Computed properties of V2Co2Zn (P4/mbm)

The starting structure is a calculated one from the Alexandria database (agm003025275).

The geometry is from PBEsol (420 eV cutoff) under symmetry constraints. Single-point runs followed with the hybrid HSE06. Values from the machine-learned potential MACE-MPA-0 and r2SCAN follow a separate relaxation.

Computing times, on virtual CPUs of a shared AMD EPYC server
Method | k-points | One run
PBEsol | 5×5×13 | 34 s on 1 CPU
r2SCAN | 5×5×13 | 28 s on 1 CPU
HSE06 | 5×5×12 | 80 s on 8 CPUs
MACE-MPA-0 | n/a | under 1 s on 1 CPU
One run is the wall time to compute the 10-atom cell from scratch, at fixed geometry with those k-points, plus any analysis of its bands, orbitals and charges, which differs between methods.

The properties listed below are for a state with no moment on Co. HSE06 tends to make a metal's bands too wide and its moments too large, so a GGA is often nearer to measurement. The density of states is a broadened average over interpolated bands, and can be 20% or more from the value at the Fermi level itself.

The crystal is tetragonal (P4/mbm). Its primitive cell in fractional coordinates:
a, b, c = 6.725, 6.725, 2.65 Å; α, β, γ = 90°, 90°, 90°
V 0.1675 0.6675 0
V 0.8325 0.3325 0
V 0.3325 0.1675 0
V 0.6675 0.8325 0
Co 0.3711 0.8711 0.5
Co 0.6289 0.1289 0.5
Co 0.1289 0.3711 0.5
Co 0.8711 0.6289 0.5
Zn 0 0 0.5
Zn 0.5 0.5 0.5

At 0 K, PBEsol finds no imaginary vibration at the zone centre.

Property | PBEsol | HSE06 | MACE-MPA-0 | r2SCAN
Formation energy (eV/atom) | −0.130 | n/a | −0.087 | −0.034
Volume per atom (Å³) | 11.98 | n/a | 12.32 | 12.12
Bulk modulus (GPa) | 206 | n/a | 165 | 205
Density of states at E_F (states/eV per atom) | 0.77 | 0.42 | n/a | 0.68
Shear modulus (GPa) | 67 | n/a | 59 | 71
Debye temperature from elasticity (K) | 426 | n/a | 400 | 438
Highest phonon at Γ (cm⁻¹) | 329 | n/a | 266 | 331

It has no band gap in PBEsol, and the states at the Fermi level are mainly V d and Co d. It has none in HSE06 either.